Relaxed structures: NaLaZr2O6

The crystal structure of NaLaZr2O6 was changed from Amm2 to Imm2 or Fm-3m. The composition was held, and the atoms and the lattice relaxed within each structure's symmetry.

NaLaZr2O6 (Amm2), unstable to distortion according to a learned potential, relaxed in r2SCAN:
{"group": "Amm2", "cell": {"a": 8.31, "b": 5.778, "c": 5.856}, "sites": [["La", "2b", 0.5, 0, 0.0364], ["Na", "2a", 0, 0, 0.0589], ["O", "2a", 0, 0, 0.4728], ["O", "2b", 0.5, 0, 0.4695], ["O", "8f", 0.2794, 0.2413, 0.2306], ["Zr", "4c", 0.2453, 0, 0.4999]]}

NaLaZr2O6 (Amm2), unstable to distortion according to a learned potential, relaxed in r2SCAN+D3(BJ)-ATM:
{"group": "Amm2", "cell": {"a": 8.297, "b": 5.767, "c": 5.838}, "sites": [["La", "2b", 0.5, 0, 0.0342], ["Na", "2a", 0, 0, 0.0571], ["O", "2a", 0, 0, 0.4725], ["O", "2b", 0.5, 0, 0.4705], ["O", "8f", 0.2796, 0.2416, 0.2315], ["Zr", "4c", 0.2453, 0, 0.4998]]}

NaLaZr2O6 (Imm2), relaxed in r2SCAN+D3(BJ)-ATM:
{"group": "Imm2", "cell": {"a": 5.793, "b": 8.076, "c": 5.743}, "sites": [["La", "2b", 0, 0.5, 0.4805], ["Na", "2a", 0, 0, 0.5138], ["O", "2a", 0, 0, 0.0938], ["O", "2b", 0, 0.5, 0.8899], ["O", "8e", 0.2425, 0.3059, 0.2566], ["Zr", "4d", 0, 0.2478, 0.9978]]}

NaLaZr2O6 (Fm-3m), unstable to distortion according to a learned potential, relaxed in r2SCAN+D3(BJ)-ATM:
{"group": "Fm-3m", "cell": {"a": 8.223}, "sites": [["La", "4b", 0, 0, 0.5], ["Na", "4a", 0, 0, 0], ["O", "24d", 0, 0.25, 0.25], ["Zr", "8c", 0.25, 0.25, 0.25]]}
